Relaxed structures: TaNbMo2C2

In TaNbMo2C2, every Mo atom was replaced by Ti, V or W. Each began in the structure of TaNbMo2C2, and the atoms and the lattice relaxed within its symmetry.

TaNbMo2C2 (P3m1), relaxed in TPSS (VASP):
{"group": "P3m1", "cell": {"a": 3.101, "c": 9.54}, "sites": [["C", "1b", "1/3", "2/3", 0.0019], ["C", "1b", "1/3", "2/3", 0.5054], ["Mo", "1c", "2/3", "1/3", 0.123], ["Mo", "1c", "2/3", "1/3", 0.6253], ["Nb", "1a", 0, 0, 0.3724], ["Ta", "1a", 0, 0, 0.872]]}

TaNbTi2C2 (P3m1), relaxed in PBEsol (our DFT code):
{"group": "P3m1", "cell": {"a": 3.054, "c": 9.779}, "sites": [["C", "1b", "1/3", "2/3", 0.0024], ["C", "1b", "1/3", "2/3", 0.5036], ["Nb", "1a", 0, 0, 0.3745], ["Ta", "1a", 0, 0, 0.8737], ["Ti", "1c", "2/3", "1/3", 0.1225], ["Ti", "1c", "2/3", "1/3", 0.6233]]}

TaNbTi2C2 (P3m1), relaxed in TPSS (VASP):
{"group": "P3m1", "cell": {"a": 3.077, "c": 9.835}, "sites": [["C", "1b", "1/3", "2/3", 0.0021], ["C", "1b", "1/3", "2/3", 0.5048], ["Nb", "1a", 0, 0, 0.3722], ["Ta", "1a", 0, 0, 0.8727], ["Ti", "1c", "2/3", "1/3", 0.1235], ["Ti", "1c", "2/3", "1/3", 0.6247]]}

TaNbV2C2 (P3m1), relaxed in PBEsol (our DFT code):
{"group": "P3m1", "cell": {"a": 2.997, "c": 9.42}, "sites": [["C", "1b", "1/3", "2/3", 0.0074], ["C", "1b", "1/3", "2/3", 0.5091], ["Nb", "1a", 0, 0, 0.3707], ["Ta", "1a", 0, 0, 0.8697], ["V", "1c", "2/3", "1/3", 0.1211], ["V", "1c", "2/3", "1/3", 0.622]]}

TaNbV2C2 (P3m1), relaxed in TPSS (VASP):
{"group": "P3m1", "cell": {"a": 3.019, "c": 9.49}, "sites": [["C", "1b", "1/3", "2/3", 0.0071], ["C", "1b", "1/3", "2/3", 0.5106], ["Nb", "1a", 0, 0, 0.3689], ["Ta", "1a", 0, 0, 0.8689], ["V", "1c", "2/3", "1/3", 0.1213], ["V", "1c", "2/3", "1/3", 0.6233]]}

TaNbW2C2 (P3m1), relaxed in PBEsol (our DFT code):
{"group": "P3m1", "cell": {"a": 3.075, "c": 9.499}, "sites": [["C", "1b", "1/3", "2/3", 0.0022], ["C", "1b", "1/3", "2/3", 0.5041], ["Nb", "1a", 0, 0, 0.3731], ["Ta", "1a", 0, 0, 0.8719], ["W", "1c", "2/3", "1/3", 0.1239], ["W", "1c", "2/3", "1/3", 0.6248]]}

TaNbW2C2 (P3m1), relaxed in TPSS (VASP):
{"group": "P3m1", "cell": {"a": 3.091, "c": 9.558}, "sites": [["C", "1b", "1/3", "2/3", 0.0019], ["C", "1b", "1/3", "2/3", 0.5055], ["Nb", "1a", 0, 0, 0.3717], ["Ta", "1a", 0, 0, 0.8713], ["W", "1c", "2/3", "1/3", 0.1237], ["W", "1c", "2/3", "1/3", 0.626]]}

TaNbTi2C2 (P3m1), held on the lattice of TaNbMo2C2, relaxed in r2SCAN (our DFT code):
{"group": "P3m1", "cell": {"a": 3.099, "c": 9.514}, "sites": [["C", "1b", "1/3", "2/3", 0.0018], ["C", "1b", "1/3", "2/3", 0.503], ["Nb", "1a", 0, 0, 0.3729], ["Ta", "1a", 0, 0, 0.873], ["Ti", "1c", "2/3", "1/3", 0.1245], ["Ti", "1c", "2/3", "1/3", 0.6247]]}

TaNbTi2C2 (P3m1), held on the lattice of TaNbMo2C2, relaxed in PBEsol (our DFT code):
{"group": "P3m1", "cell": {"a": 3.079, "c": 9.465}, "sites": [["C", "1b", "1/3", "2/3", 0.0026], ["C", "1b", "1/3", "2/3", 0.5031], ["Nb", "1a", 0, 0, 0.373], ["Ta", "1a", 0, 0, 0.8728], ["Ti", "1c", "2/3", "1/3", 0.1243], ["Ti", "1c", "2/3", "1/3", 0.6243]]}

TaNbTi2C2 (P3m1), held on the lattice of TaNbMo2C2, relaxed in TPSS (VASP):
{"group": "P3m1", "cell": {"a": 3.101, "c": 9.54}, "sites": [["C", "1b", "1/3", "2/3", 0.0022], ["C", "1b", "1/3", "2/3", 0.5044], ["Nb", "1a", 0, 0, 0.3711], ["Ta", "1a", 0, 0, 0.872], ["Ti", "1c", "2/3", "1/3", 0.1249], ["Ti", "1c", "2/3", "1/3", 0.6254]]}
